Relaxed structures: Mo15Sn2Se19

Biaxial strain was applied to Mo15Sn2Se19 in the (0001) plane. Positive strain is tensile. Indices refer to the conventional cell of the ordered crystal (R-3c). The atoms and the rest of the lattice relaxed, so that the only stress is the imposed one.

Mo15Sn2Se19 (R-3c), relaxed in r2SCAN:
{"group": "R-3c", "cell": {"a": 9.759, "c": 58.581}, "sites": [["Mo", "18e", 0, 0.1594, 0.75], ["Mo", "36f", 0.0095, 0.1597, 0.212], ["Mo", "36f", 0.0179, 0.1641, 0.4808], ["Se", "12c", 0, 0, 0.0538], ["Se", "12c", 0, 0, 0.1773], ["Se", "18e", 0, 0.307, 0.25], ["Se", "36f", 0.0051, 0.3708, 0.4523], ["Se", "36f", 0.0073, 0.3798, 0.1838], ["Sn", "12c", 0, 0, 0.1302]]}

Mo15Sn2Se19 (R-3c), relaxed in PBEsol:
{"group": "R-3c", "cell": {"a": 9.536, "c": 58.307}, "sites": [["Mo", "18e", 0, 0.1624, 0.75], ["Mo", "36f", 0.0123, 0.1663, 0.2116], ["Mo", "36f", 0.0227, 0.1703, 0.4805], ["Se", "12c", 0, 0, 0.0539], ["Se", "12c", 0, 0, 0.1776], ["Se", "18e", 0, 0.3117, 0.25], ["Se", "36f", 0.0001, 0.3796, 0.3166], ["Se", "36f", 0.0021, 0.369, 0.452], ["Sn", "12c", 0, 0, 0.13]]}

Mo15Sn2Se19 (R-3c), relaxed in r2SCAN+rVV10:
{"group": "R-3c", "cell": {"a": 9.669, "c": 58.215}, "sites": [["Mo", "18e", 0, 0.1605, 0.25], ["Mo", "36f", 0.0103, 0.1615, 0.7118], ["Mo", "36f", 0.019, 0.1658, 0.9807], ["Se", "12c", 0, 0, 0.0543], ["Se", "12c", 0, 0, 0.177], ["Se", "18e", 0, 0.3102, 0.75], ["Se", "36f", 0.0019, 0.3694, 0.9522], ["Se", "36f", 0.0042, 0.3786, 0.6836], ["Sn", "12c", 0, 0, 0.1291]]}

Mo15Sn2Se19 (R-3c), relaxed in HSE06:
{"group": "R-3c", "cell": {"a": 9.723, "c": 58.442}, "sites": [["Mo", "18e", 0, 0.1592, 0.25], ["Mo", "36f", 0.009, 0.1582, 0.7123], ["Mo", "36f", 0.0187, 0.1641, 0.981], ["Se", "12c", 0, 0, 0.0534], ["Se", "12c", 0, 0, 0.1775], ["Se", "18e", 0, 0.3058, 0.75], ["Se", "36f", 0.0058, 0.3712, 0.9524], ["Se", "36f", 0.0078, 0.3819, 0.6837], ["Sn", "12c", 0, 0, 0.1302]]}

Mo15Sn2Se19 (R-3c), relaxed in CAM-B3LYP:
{"group": "R-3c", "cell": {"a": 9.96, "c": 58.233}, "sites": [["Mo", "18e", 0, 0.1559, 0.75], ["Mo", "36f", 0.0071, 0.1519, 0.2123], ["Mo", "36f", 0.015, 0.1595, 0.4809], ["Se", "12c", 0, 0, 0.0536], ["Se", "12c", 0, 0, 0.1766], ["Se", "18e", 0, 0.3, 0.25], ["Se", "36f", 0.0103, 0.3735, 0.4528], ["Se", "36f", 0.0194, 0.3851, 0.1842], ["Sn", "12c", 0, 0, 0.1299]]}

Mo15Sn2Se19 (R-3c), -1% biaxial strain in the (0001) plane, relaxed in r2SCAN:
{"group": "R-3c", "cell": {"a": 9.661, "c": 59.222}, "sites": [["Mo", "18e", 0, 0.1609, 0.25], ["Mo", "36f", 0.0098, 0.1614, 0.7124], ["Mo", "36f", 0.0182, 0.1656, 0.981], ["Se", "12c", 0, 0, 0.0532], ["Se", "12c", 0, 0, 0.1782], ["Se", "18e", 0, 0.31, 0.75], ["Se", "36f", 0.003, 0.3683, 0.952], ["Se", "36f", 0.0035, 0.3773, 0.6835], ["Sn", "12c", 0, 0, 0.1312]]}

Mo15Sn2Se19 (R-3c), -1% biaxial strain in the (0001) plane, relaxed in PBEsol:
{"group": "R-3c", "cell": {"a": 9.441, "c": 58.958}, "sites": [["Mo", "18e", 0, 0.1638, 0.25], ["Mo", "36f", 0.0125, 0.1679, 0.712], ["Mo", "36f", 0.0223, 0.1716, 0.9807], ["Se", "12c", 0, 0, 0.0534], ["Se", "12c", 0, 0, 0.1784], ["Se", "18e", 0, 0.3147, 0.75], ["Se", "36f", 0.0004, 0.3665, 0.5484], ["Se", "36f", 0.0031, 0.3794, 0.8168], ["Sn", "12c", 0, 0, 0.1311]]}

Mo15Sn2Se19 (R-3c), -1% biaxial strain in the (0001) plane, relaxed in HSE06:
{"group": "R-3c", "cell": {"a": 9.625, "c": 59.076}, "sites": [["Mo", "18e", 0, 0.1607, 0.75], ["Mo", "36f", 0.0092, 0.1598, 0.2126], ["Mo", "36f", 0.0187, 0.1655, 0.4812], ["Se", "12c", 0, 0, 0.0528], ["Se", "12c", 0, 0, 0.1784], ["Se", "18e", 0, 0.3089, 0.25], ["Se", "36f", 0.0034, 0.3688, 0.4521], ["Se", "36f", 0.004, 0.3793, 0.1835], ["Sn", "12c", 0, 0, 0.1312]]}

Mo15Sn2Se19 (R-3c), -1% biaxial strain in the (0001) plane, relaxed in CAM-B3LYP:
{"group": "R-3c", "cell": {"a": 9.86, "c": 58.832}, "sites": [["Mo", "18e", 0, 0.1573, 0.25], ["Mo", "36f", 0.0073, 0.1535, 0.7127], ["Mo", "36f", 0.0158, 0.1611, 0.9811], ["Se", "12c", 0, 0, 0.053], ["Se", "12c", 0, 0, 0.1774], ["Se", "18e", 0, 0.303, 0.75], ["Se", "36f", 0.0082, 0.3714, 0.9526], ["Se", "36f", 0.0152, 0.3834, 0.6839], ["Sn", "12c", 0, 0, 0.1309]]}

Mo15Sn2Se19 (R-3c), -2% biaxial strain in the (0001) plane, relaxed in r2SCAN:
{"group": "R-3c", "cell": {"a": 9.563, "c": 59.857}, "sites": [["Mo", "18e", 0, 0.1623, 0.25], ["Mo", "36f", 0.01, 0.163, 0.7127], ["Mo", "36f", 0.0181, 0.167, 0.9812], ["Se", "12c", 0, 0, 0.0526], ["Se", "12c", 0, 0, 0.179], ["Se", "18e", 0, 0.313, 0.75], ["Se", "36f", 0.0001, 0.3745, 0.6832], ["Se", "36f", 0.0007, 0.3656, 0.9516], ["Sn", "12c", 0, 0, 0.1322]]}

Mo15Sn2Se19 (R-3c), -2% biaxial strain in the (0001) plane, relaxed in PBEsol:
{"group": "R-3c", "cell": {"a": 9.346, "c": 59.611}, "sites": [["Mo", "18e", 0, 0.1653, 0.75], ["Mo", "36f", 0.0126, 0.1693, 0.2123], ["Mo", "36f", 0.0216, 0.1727, 0.4809], ["Se", "12c", 0, 0, 0.0528], ["Se", "12c", 0, 0, 0.1791], ["Se", "18e", 0, 0.3177, 0.25], ["Se", "36f", 0.0031, 0.3663, 0.0487], ["Se", "36f", 0.0059, 0.3787, 0.3171], ["Sn", "12c", 0, 0, 0.132]]}

Mo15Sn2Se19 (R-3c), -2% biaxial strain in the (0001) plane, relaxed in HSE06:
{"group": "R-3c", "cell": {"a": 9.528, "c": 59.697}, "sites": [["Mo", "18e", 0, 0.1622, 0.75], ["Mo", "36f", 0.0093, 0.1614, 0.213], ["Mo", "36f", 0.0186, 0.1668, 0.4813], ["Se", "12c", 0, 0, 0.0523], ["Se", "12c", 0, 0, 0.1791], ["Se", "18e", 0, 0.3119, 0.25], ["Se", "36f", 0.0005, 0.3765, 0.1832], ["Se", "36f", 0.0008, 0.3663, 0.4517], ["Sn", "12c", 0, 0, 0.1321]]}

Mo15Sn2Se19 (R-3c), -2% biaxial strain in the (0001) plane, relaxed in CAM-B3LYP:
{"group": "R-3c", "cell": {"a": 9.761, "c": 59.462}, "sites": [["Mo", "18e", 0, 0.1587, 0.25], ["Mo", "36f", 0.0075, 0.155, 0.713], ["Mo", "36f", 0.0163, 0.1626, 0.9812], ["Se", "12c", 0, 0, 0.0524], ["Se", "12c", 0, 0, 0.1782], ["Se", "18e", 0, 0.3061, 0.75], ["Se", "36f", 0.0059, 0.3691, 0.9523], ["Se", "36f", 0.0111, 0.3814, 0.6837], ["Sn", "12c", 0, 0, 0.1318]]}

Mo15Sn2Se19 (R-3c), -3% biaxial strain in the (0001) plane, relaxed in r2SCAN:
{"group": "R-3c", "cell": {"a": 9.466, "c": 60.492}, "sites": [["Mo", "18e", 0, 0.1638, 0.75], ["Mo", "36f", 0.0101, 0.1646, 0.213], ["Mo", "36f", 0.0177, 0.1683, 0.4813], ["Se", "12c", 0, 0, 0.0521], ["Se", "12c", 0, 0, 0.1797], ["Se", "18e", 0, 0.316, 0.25], ["Se", "36f", 0.0019, 0.3648, 0.0487], ["Se", "36f", 0.0031, 0.3745, 0.317], ["Sn", "12c", 0, 0, 0.1331]]}

Mo15Sn2Se19 (R-3c), -3% biaxial strain in the (0001) plane, relaxed in PBEsol:
{"group": "R-3c", "cell": {"a": 9.25, "c": 60.279}, "sites": [["Mo", "18e", 0, 0.1668, 0.25], ["Mo", "36f", 0.0125, 0.1707, 0.7127], ["Mo", "36f", 0.0205, 0.1737, 0.9811], ["Se", "12c", 0, 0, 0.0522], ["Se", "12c", 0, 0, 0.1799], ["Se", "18e", 0, 0.3207, 0.75], ["Se", "36f", 0.006, 0.3662, 0.5491], ["Se", "36f", 0.0086, 0.3775, 0.8174], ["Sn", "12c", 0, 0, 0.1328]]}

Mo15Sn2Se19 (R-3c), -3% biaxial strain in the (0001) plane, relaxed in r2SCAN+rVV10:
{"group": "R-3c", "cell": {"a": 9.379, "c": 60.219}, "sites": [["Mo", "18e", 0, 0.1648, 0.25], ["Mo", "36f", 0.0108, 0.1664, 0.7128], ["Mo", "36f", 0.0183, 0.1697, 0.9812], ["Se", "12c", 0, 0, 0.0524], ["Se", "12c", 0, 0, 0.1795], ["Se", "18e", 0, 0.3192, 0.75], ["Se", "36f", 0.0051, 0.3662, 0.5489], ["Se", "36f", 0.0057, 0.3751, 0.8172], ["Sn", "12c", 0, 0, 0.1323]]}

Mo15Sn2Se19 (R-3c), -3% biaxial strain in the (0001) plane, relaxed in HSE06:
{"group": "R-3c", "cell": {"a": 9.43, "c": 60.323}, "sites": [["Mo", "18e", 0, 0.1637, 0.75], ["Mo", "36f", 0.0094, 0.1629, 0.2133], ["Mo", "36f", 0.0182, 0.168, 0.4815], ["Se", "12c", 0, 0, 0.0517], ["Se", "12c", 0, 0, 0.1799], ["Se", "18e", 0, 0.315, 0.25], ["Se", "36f", 0.0019, 0.3655, 0.0486], ["Se", "36f", 0.0028, 0.3761, 0.317], ["Sn", "12c", 0, 0, 0.1328]]}

Mo15Sn2Se19 (R-3c), -3% biaxial strain in the (0001) plane, relaxed in CAM-B3LYP:
{"group": "R-3c", "cell": {"a": 9.661, "c": 60.111}, "sites": [["Mo", "18e", 0, 0.1602, 0.75], ["Mo", "36f", 0.0077, 0.1565, 0.2134], ["Mo", "36f", 0.0165, 0.164, 0.4814], ["Se", "12c", 0, 0, 0.0519], ["Se", "12c", 0, 0, 0.1791], ["Se", "18e", 0, 0.3092, 0.25], ["Se", "36f", 0.0033, 0.3668, 0.452], ["Se", "36f", 0.0072, 0.379, 0.1834], ["Sn", "12c", 0, 0, 0.1328]]}

Mo15Sn2Se19 (R-3c), -3% biaxial strain in the (0001) plane, other dimensions held, relaxed in r2SCAN:
{"group": "R-3c", "cell": {"a": 9.466, "c": 58.598}, "sites": [["Mo", "18e", 0, 0.1632, 0.75], ["Mo", "36f", 0.0112, 0.1652, 0.212], ["Mo", "36f", 0.02, 0.169, 0.4807], ["Se", "12c", 0, 0, 0.054], ["Se", "12c", 0, 0, 0.1777], ["Se", "18e", 0, 0.3165, 0.25], ["Se", "36f", 0.0026, 0.3771, 0.3168], ["Se", "36f", 0.0033, 0.3682, 0.0484], ["Sn", "12c", 0, 0, 0.1298]]}

Mo15Sn2Se19 (R-3c), -3% biaxial strain in the (0001) plane, other dimensions held, relaxed in PBEsol:
{"group": "R-3c", "cell": {"a": 9.25, "c": 58.306}, "sites": [["Mo", "18e", 0, 0.1659, 0.25], ["Mo", "36f", 0.0139, 0.1718, 0.7117], ["Mo", "36f", 0.0244, 0.175, 0.9803], ["Se", "12c", 0, 0, 0.0542], ["Se", "12c", 0, 0, 0.1779], ["Se", "18e", 0, 0.3216, 0.75], ["Se", "36f", 0.0069, 0.37, 0.5487], ["Se", "36f", 0.0089, 0.3832, 0.8172], ["Sn", "12c", 0, 0, 0.1294]]}

Mo15Sn2Se19 (R-3c), -3% biaxial strain in the (0001) plane, other dimensions held, relaxed in HSE06:
{"group": "R-3c", "cell": {"a": 9.43, "c": 58.467}, "sites": [["Mo", "18e", 0, 0.1632, 0.75], ["Mo", "36f", 0.0104, 0.1636, 0.2123], ["Mo", "36f", 0.021, 0.1688, 0.4809], ["Se", "12c", 0, 0, 0.0535], ["Se", "12c", 0, 0, 0.178], ["Se", "18e", 0, 0.3154, 0.25], ["Se", "36f", 0.0027, 0.3685, 0.0483], ["Se", "36f", 0.0027, 0.3794, 0.3168], ["Sn", "12c", 0, 0, 0.1297]]}

Mo15Sn2Se19 (R-3c), -3% biaxial strain in the (0001) plane, other dimensions held, relaxed in CAM-B3LYP:
{"group": "R-3c", "cell": {"a": 9.661, "c": 58.23}, "sites": [["Mo", "18e", 0, 0.1599, 0.75], ["Mo", "36f", 0.008, 0.1566, 0.2124], ["Mo", "36f", 0.0167, 0.1637, 0.4809], ["Se", "12c", 0, 0, 0.0536], ["Se", "12c", 0, 0, 0.177], ["Se", "18e", 0, 0.3095, 0.25], ["Se", "36f", 0.0006, 0.3683, 0.4523], ["Se", "36f", 0.0083, 0.38, 0.1836], ["Sn", "12c", 0, 0, 0.1292]]}
